Relaxed structures: FeCo2Pd

In FeCo2Pd, every Pd atom was replaced by Ni or Pt. Each began in the structure of FeCo2Pd, and the atoms and the lattice relaxed within its symmetry.

FeCo2Pd (P2/m), spin-polarized, relaxed in optB86b-vdW (VASP):
{"group": "P2/m", "cell": {"a": 4.418, "b": 2.6, "c": 4.447, "beta": 108.9}, "sites": [["Co", "1e", 0.5, 0.5, 0], ["Co", "1g", 0.5, 0, 0.5], ["Fe", "1f", 0, 0.5, 0.5], ["Pd", "1a", 0, 0, 0]]}

FeCo2Pt (P2/m), spin-polarized, relaxed in optB86b-vdW (VASP):
{"group": "P2/m", "cell": {"a": 4.426, "b": 2.628, "c": 4.461, "beta": 108.89}, "sites": [["Co", "1e", 0.5, 0.5, 0], ["Co", "1g", 0.5, 0, 0.5], ["Fe", "1f", 0, 0.5, 0.5], ["Pt", "1a", 0, 0, 0]]}

FeCo2Ni (P2/m), held on the lattice of FeCo2Pd, spin-polarized, relaxed in PBEsol (GPAW):
{"group": "P2/m", "cell": {"a": 4.405, "b": 2.586, "c": 4.431, "beta": 109.01}, "sites": [["Co", "1e", 0.5, 0.5, 0], ["Co", "1g", 0.5, 0, 0.5], ["Fe", "1f", 0, 0.5, 0.5], ["Ni", "1a", 0, 0, 0]]}

FeCo2Ni (P2/m), held on the lattice of FeCo2Pd, spin-polarized, relaxed in optB86b-vdW (VASP):
{"group": "P2/m", "cell": {"a": 4.419, "b": 2.6, "c": 4.447, "beta": 108.9}, "sites": [["Co", "1e", 0.5, 0.5, 0], ["Co", "1g", 0.5, 0, 0.5], ["Fe", "1f", 0, 0.5, 0.5], ["Ni", "1a", 0, 0, 0]]}
